Relaxed structures: InSe

In a sheet of InSe, every Se atom was replaced by S or Te. Each began in the structure of InSe, and the atoms and the in-plane lattice relaxed within its symmetry.

A sheet of InSe, relaxed in PBEsol (GPAW):
4
Lattice="5.8718 -0.0747 0 -1.3162 3.7801 0 0 0 16.0846" pbc="T T F"
Se 2.952 1.028 6.354
In 3.29 3.265 7.723
In 1.266 0.441 8.362
Se 1.603 2.677 9.73

A sheet of InS, relaxed in PBEsol (GPAW):
4
Lattice="5.7887 -0.0331 0 -1.2723 3.6541 0 0 0 16.2706" pbc="T T F"
S 2.916 1.015 6.577
In 3.255 3.182 7.814
In 1.261 0.439 8.457
S 1.601 2.606 9.693

A sheet of InTe, relaxed in PBEsol (GPAW):
4
Lattice="6.0141 -0.1665 0 -1.4039 4.0322 0 0 0 16.6113" pbc="T T F"
Te 3.034 1.056 6.443
In 3.343 3.424 7.982
In 1.267 0.441 8.629
Te 1.576 2.809 10.168

A sheet of InS, held on the lattice of InSe, relaxed in PBEsol (GPAW):
4
Lattice="5.872 -0.0746 0 -1.3162 3.7801 0 0 0 16.0846" pbc="T T F"
S 2.998 1.044 6.538
In 3.278 3.26 7.744
In 1.278 0.445 8.341
S 1.558 2.662 9.547
